Relaxed structures: Ti3Ru

In Ti3Ru, every Ru atom was replaced by Mn, Fe, Os or Ir. Each began in the structure of Ti3Ru, and the atoms and the lattice relaxed within its symmetry.

Ti3Ru (Immm), relaxed in vdW-DF2 (VASP):
{"group": "Immm", "cell": {"a": 3.157, "b": 4.567, "c": 9.197}, "sites": [["Ru", "2c", 0, 0, 0.5], ["Ti", "2a", 0, 0, 0], ["Ti", "4j", 0, 0.5, 0.2306]]}

Ti3Ru (Immm), relaxed in HSEsol (our DFT code):
{"group": "Immm", "cell": {"a": 3.062, "b": 4.443, "c": 8.94}, "sites": [["Ru", "2c", 0, 0, 0.5], ["Ti", "2a", 0, 0, 0], ["Ti", "4j", 0, 0.5, 0.2262]]}

Ti3Ru (Immm), relaxed in HSE06 (our DFT code):
{"group": "Immm", "cell": {"a": 3.089, "b": 4.481, "c": 9.017}, "sites": [["Ru", "2c", 0, 0, 0.5], ["Ti", "2a", 0, 0, 0], ["Ti", "4j", 0, 0.5, 0.2255]]}

Ti3Mn (Immm), relaxed in PBEsol (our DFT code):
{"group": "Immm", "cell": {"a": 3.013, "b": 4.412, "c": 8.838}, "sites": [["Mn", "2c", 0, 0, 0.5], ["Ti", "2a", 0, 0, 0], ["Ti", "4j", 0, 0.5, 0.2152]]}

Ti3Mn (Immm), relaxed in vdW-DF2 (VASP):
{"group": "Immm", "cell": {"a": 3.095, "b": 4.521, "c": 9.093}, "sites": [["Mn", "2c", 0, 0, 0.5], ["Ti", "2a", 0, 0, 0], ["Ti", "4j", 0, 0.5, 0.215]]}

Ti3Mn (Immm), relaxed in r2SCAN+rVV10 (our DFT code):
{"group": "Immm", "cell": {"a": 3.041, "b": 4.425, "c": 8.932}, "sites": [["Mn", "2c", 0, 0, 0.5], ["Ti", "2a", 0, 0, 0], ["Ti", "4j", 0, 0.5, 0.2137]]}

Ti3Mn (Immm), relaxed in HSEsol (our DFT code):
{"group": "Immm", "cell": {"a": 3.013, "b": 4.382, "c": 8.89}, "sites": [["Mn", "2c", 0, 0, 0.5], ["Ti", "2a", 0, 0, 0], ["Ti", "4j", 0, 0.5, 0.2115]]}

Ti3Mn (Immm), relaxed in HSE06 (our DFT code):
{"group": "Immm", "cell": {"a": 3.042, "b": 4.418, "c": 8.979}, "sites": [["Mn", "2c", 0, 0, 0.5], ["Ti", "2a", 0, 0, 0], ["Ti", "4j", 0, 0.5, 0.2116]]}

Ti3Fe (Immm), relaxed in PBEsol (our DFT code):
{"group": "Immm", "cell": {"a": 2.988, "b": 4.383, "c": 8.784}, "sites": [["Fe", "2c", 0, 0, 0.5], ["Ti", "2a", 0, 0, 0], ["Ti", "4j", 0, 0.5, 0.2226]]}

Ti3Fe (Immm), relaxed in vdW-DF2 (VASP):
{"group": "Immm", "cell": {"a": 3.069, "b": 4.502, "c": 9.035}, "sites": [["Fe", "2c", 0, 0, 0.5], ["Ti", "2a", 0, 0, 0], ["Ti", "4j", 0, 0.5, 0.2221]]}

Ti3Fe (Immm), relaxed in r2SCAN+rVV10 (our DFT code):
{"group": "Immm", "cell": {"a": 3.008, "b": 4.401, "c": 8.887}, "sites": [["Fe", "2c", 0, 0, 0.5], ["Ti", "2a", 0, 0, 0], ["Ti", "4j", 0, 0.5, 0.2204]]}

Ti3Fe (Immm), relaxed in HSEsol (our DFT code):
{"group": "Immm", "cell": {"a": 2.973, "b": 4.364, "c": 8.862}, "sites": [["Fe", "2c", 0, 0, 0.5], ["Ti", "2a", 0, 0, 0], ["Ti", "4j", 0, 0.5, 0.2184]]}

Ti3Fe (Immm), relaxed in HSE06 (our DFT code):
{"group": "Immm", "cell": {"a": 3.0, "b": 4.405, "c": 8.95}, "sites": [["Fe", "2c", 0, 0, 0.5], ["Ti", "2a", 0, 0, 0], ["Ti", "4j", 0, 0.5, 0.2183]]}

Ti3Os (Immm), relaxed in PBEsol (our DFT code):
{"group": "Immm", "cell": {"a": 3.074, "b": 4.436, "c": 8.987}, "sites": [["Os", "2c", 0, 0, 0.5], ["Ti", "2a", 0, 0, 0], ["Ti", "4j", 0, 0.5, 0.232]]}

Ti3Os (Immm), relaxed in vdW-DF2 (VASP):
{"group": "Immm", "cell": {"a": 3.169, "b": 4.555, "c": 9.25}, "sites": [["Os", "2c", 0, 0, 0.5], ["Ti", "2a", 0, 0, 0], ["Ti", "4j", 0, 0.5, 0.2317]]}

Ti3Os (Immm), relaxed in r2SCAN+rVV10 (our DFT code):
{"group": "Immm", "cell": {"a": 3.102, "b": 4.457, "c": 9.046}, "sites": [["Os", "2c", 0, 0, 0.5], ["Ti", "2a", 0, 0, 0], ["Ti", "4j", 0, 0.5, 0.2299]]}

Ti3Os (Immm), relaxed in HSEsol (our DFT code):
{"group": "Immm", "cell": {"a": 3.078, "b": 4.432, "c": 8.992}, "sites": [["Os", "2c", 0, 0, 0.5], ["Ti", "2a", 0, 0, 0], ["Ti", "4j", 0, 0.5, 0.2279]]}

Ti3Os (Immm), relaxed in HSE06 (our DFT code):
{"group": "Immm", "cell": {"a": 3.102, "b": 4.468, "c": 9.068}, "sites": [["Os", "2c", 0, 0, 0.5], ["Ti", "2a", 0, 0, 0], ["Ti", "4j", 0, 0.5, 0.2272]]}

Ti3Ir (Immm), relaxed in vdW-DF2 (VASP):
{"group": "Immm", "cell": {"a": 3.15, "b": 4.519, "c": 9.327}, "sites": [["Ir", "2c", 0, 0, 0.5], ["Ti", "2a", 0, 0, 0], ["Ti", "4j", 0, 0.5, 0.2396]]}

Ti3Ir (Immm), relaxed in r2SCAN+rVV10 (our DFT code):
{"group": "Immm", "cell": {"a": 3.065, "b": 4.427, "c": 9.105}, "sites": [["Ir", "2c", 0, 0, 0.5], ["Ti", "2a", 0, 0, 0], ["Ti", "4j", 0, 0.5, 0.2384]]}

Ti3Ir (Immm), relaxed in HSEsol (our DFT code):
{"group": "Immm", "cell": {"a": 3.022, "b": 4.395, "c": 9.094}, "sites": [["Ir", "2c", 0, 0, 0.5], ["Ti", "2a", 0, 0, 0], ["Ti", "4j", 0, 0.5, 0.2377]]}
